Relaxed structures: Ba4SiGe3

A uniaxial stress strained Ba4SiGe3 along [010]. Positive strain is tensile. Indices refer to the conventional cell of the ordered crystal (Cm). The atoms and the rest of the lattice relaxed, so that the only stress is the imposed one.

Ba4SiGe3 (Cm), -1.6% uniaxial strain along [010], relaxed in r2SCAN:
{"group": "Cm", "cell": {"a": 10.193, "b": 8.412, "c": 6.557, "beta": 112.87}, "sites": [["Ba", "2a", 0.3051, 0, 0.7264], ["Ba", "2a", 0.3072, 0.5, 0.7231], ["Ba", "4b", 0.4439, 0.2495, 0.2755], ["Ge", "2a", 0.1571, 0, 0.1294], ["Ge", "4b", 0.0937, 0.2541, 0.875], ["Si", "2a", 0.1554, 0.5, 0.1202]]}

Ba4SiGe3 (Cm), -1.6% uniaxial strain along [010], relaxed in PBEsol:
{"group": "Cm", "cell": {"a": 9.987, "b": 8.25, "c": 6.494, "beta": 112.62}, "sites": [["Ba", "2a", 0.3042, 0, 0.7223], ["Ba", "2a", 0.306, 0.5, 0.7187], ["Ba", "4b", 0.4449, 0.2495, 0.2796], ["Ge", "2a", 0.1571, 0, 0.1299], ["Ge", "4b", 0.0936, 0.2539, 0.8743], ["Si", "2a", 0.1556, 0.5, 0.1212]]}

Ba4SiGe3 (Cm), -1.6% uniaxial strain along [010], relaxed in HSE06:
{"group": "Cm", "cell": {"a": 10.169, "b": 8.407, "c": 6.565, "beta": 112.78}, "sites": [["Ba", "2a", 0.3057, 0, 0.7275], ["Ba", "2a", 0.3071, 0.5, 0.7239], ["Ba", "4b", 0.4436, 0.2496, 0.2744], ["Ge", "2a", 0.1567, 0, 0.1288], ["Ge", "4b", 0.094, 0.254, 0.8754], ["Si", "2a", 0.1552, 0.5, 0.1202]]}

Ba4SiGe3 (Cm), -0.8% uniaxial strain along [010], relaxed in r2SCAN:
{"group": "Cm", "cell": {"a": 10.175, "b": 8.48, "c": 6.55, "beta": 112.86}, "sites": [["Ba", "2a", 0.3052, 0, 0.727], ["Ba", "2a", 0.3074, 0.5, 0.7237], ["Ba", "4b", 0.4437, 0.2495, 0.2749], ["Ge", "2a", 0.157, 0, 0.1294], ["Ge", "4b", 0.0937, 0.2543, 0.875], ["Si", "2a", 0.1554, 0.5, 0.1201]]}

Ba4SiGe3 (Cm), -0.8% uniaxial strain along [010], relaxed in PBEsol:
{"group": "Cm", "cell": {"a": 9.973, "b": 8.317, "c": 6.483, "beta": 112.62}, "sites": [["Ba", "2a", 0.3044, 0, 0.7229], ["Ba", "2a", 0.3062, 0.5, 0.7193], ["Ba", "4b", 0.4448, 0.2495, 0.2791], ["Ge", "2a", 0.1571, 0, 0.1299], ["Ge", "4b", 0.0936, 0.254, 0.8744], ["Si", "2a", 0.1556, 0.5, 0.1211]]}

Ba4SiGe3 (Cm), -0.8% uniaxial strain along [010], relaxed in HSE06:
{"group": "Cm", "cell": {"a": 10.154, "b": 8.475, "c": 6.556, "beta": 112.78}, "sites": [["Ba", "2a", 0.3059, 0, 0.7281], ["Ba", "2a", 0.3073, 0.5, 0.7245], ["Ba", "4b", 0.4434, 0.2495, 0.2738], ["Ge", "2a", 0.1567, 0, 0.1288], ["Ge", "4b", 0.094, 0.2542, 0.8754], ["Si", "2a", 0.1552, 0.5, 0.1201]]}

Ba4SiGe3 (Cm), +0.8% uniaxial strain along [010], relaxed in r2SCAN:
{"group": "Cm", "cell": {"a": 10.142, "b": 8.617, "c": 6.534, "beta": 112.84}, "sites": [["Ba", "2a", 0.3053, 0, 0.7282], ["Ba", "2a", 0.3079, 0.5, 0.7249], ["Ba", "4b", 0.4435, 0.2494, 0.2738], ["Ge", "2a", 0.1569, 0, 0.1294], ["Ge", "4b", 0.0938, 0.2547, 0.875], ["Si", "2a", 0.1554, 0.5, 0.1199]]}

Ba4SiGe3 (Cm), +0.8% uniaxial strain along [010], relaxed in PBEsol:
{"group": "Cm", "cell": {"a": 9.942, "b": 8.451, "c": 6.463, "beta": 112.62}, "sites": [["Ba", "2a", 0.3046, 0, 0.7242], ["Ba", "2a", 0.3066, 0.5, 0.7205], ["Ba", "4b", 0.4445, 0.2495, 0.2779], ["Ge", "2a", 0.157, 0, 0.1298], ["Ge", "4b", 0.0937, 0.2543, 0.8745], ["Si", "2a", 0.1556, 0.5, 0.1208]]}

Ba4SiGe3 (Cm), +0.8% uniaxial strain along [010], relaxed in HSE06:
{"group": "Cm", "cell": {"a": 10.127, "b": 8.612, "c": 6.537, "beta": 112.78}, "sites": [["Ba", "2a", 0.3061, 0, 0.7294], ["Ba", "2a", 0.3077, 0.5, 0.7258], ["Ba", "4b", 0.4431, 0.2495, 0.2726], ["Ge", "2a", 0.1567, 0, 0.1289], ["Ge", "4b", 0.094, 0.2545, 0.8753], ["Si", "2a", 0.1553, 0.5, 0.1201]]}

Ba4SiGe3 (Cm), +1.6% uniaxial strain along [010], relaxed in r2SCAN:
{"group": "Cm", "cell": {"a": 10.127, "b": 8.685, "c": 6.525, "beta": 112.83}, "sites": [["Ba", "2a", 0.3054, 0, 0.7288], ["Ba", "2a", 0.3081, 0.5, 0.7254], ["Ba", "4b", 0.4433, 0.2493, 0.2732], ["Ge", "2a", 0.1569, 0, 0.1293], ["Ge", "4b", 0.0938, 0.255, 0.8751], ["Si", "2a", 0.1554, 0.5, 0.1198]]}

Ba4SiGe3 (Cm), +1.6% uniaxial strain along [010], relaxed in PBEsol:
{"group": "Cm", "cell": {"a": 9.927, "b": 8.518, "c": 6.453, "beta": 112.62}, "sites": [["Ba", "2a", 0.3047, 0, 0.7249], ["Ba", "2a", 0.3068, 0.5, 0.7211], ["Ba", "4b", 0.4443, 0.2494, 0.2773], ["Ge", "2a", 0.1569, 0, 0.1297], ["Ge", "4b", 0.0937, 0.2545, 0.8746], ["Si", "2a", 0.1556, 0.5, 0.1207]]}

Ba4SiGe3 (Cm), +1.6% uniaxial strain along [010], relaxed in HSE06:
{"group": "Cm", "cell": {"a": 10.115, "b": 8.68, "c": 6.526, "beta": 112.8}, "sites": [["Ba", "2a", 0.3062, 0, 0.73], ["Ba", "2a", 0.3079, 0.5, 0.7264], ["Ba", "4b", 0.443, 0.2495, 0.272], ["Ge", "2a", 0.1567, 0, 0.129], ["Ge", "4b", 0.0939, 0.2547, 0.8752], ["Si", "2a", 0.1554, 0.5, 0.1201]]}

Ba4SiGe3 (Cm), +1.6% uniaxial strain along [010], other dimensions held, relaxed in r2SCAN:
{"group": "Cm", "cell": {"a": 10.159, "b": 8.685, "c": 6.541, "beta": 112.85}, "sites": [["Ba", "2a", 0.3056, 0, 0.7293], ["Ba", "2a", 0.3082, 0.5, 0.7259], ["Ba", "4b", 0.4432, 0.2493, 0.2727], ["Ge", "2a", 0.1569, 0, 0.1293], ["Ge", "4b", 0.0938, 0.255, 0.8752], ["Si", "2a", 0.1553, 0.5, 0.1197]]}

Ba4SiGe3 (Cm), +1.6% uniaxial strain along [010], other dimensions held, relaxed in PBEsol:
{"group": "Cm", "cell": {"a": 9.958, "b": 8.518, "c": 6.473, "beta": 112.62}, "sites": [["Ba", "2a", 0.3049, 0, 0.7255], ["Ba", "2a", 0.3069, 0.5, 0.7218], ["Ba", "4b", 0.4442, 0.2494, 0.2766], ["Ge", "2a", 0.1569, 0, 0.1296], ["Ge", "4b", 0.0937, 0.2545, 0.8747], ["Si", "2a", 0.1555, 0.5, 0.1205]]}

Ba4SiGe3 (Cm), +1.6% uniaxial strain along [010], other dimensions held, relaxed in HSE06:
{"group": "Cm", "cell": {"a": 10.14, "b": 8.68, "c": 6.546, "beta": 112.78}, "sites": [["Ba", "2a", 0.3063, 0, 0.7305], ["Ba", "2a", 0.308, 0.5, 0.7269], ["Ba", "4b", 0.4429, 0.2495, 0.2715], ["Ge", "2a", 0.1567, 0, 0.1288], ["Ge", "4b", 0.094, 0.2547, 0.8754], ["Si", "2a", 0.1553, 0.5, 0.1199]]}
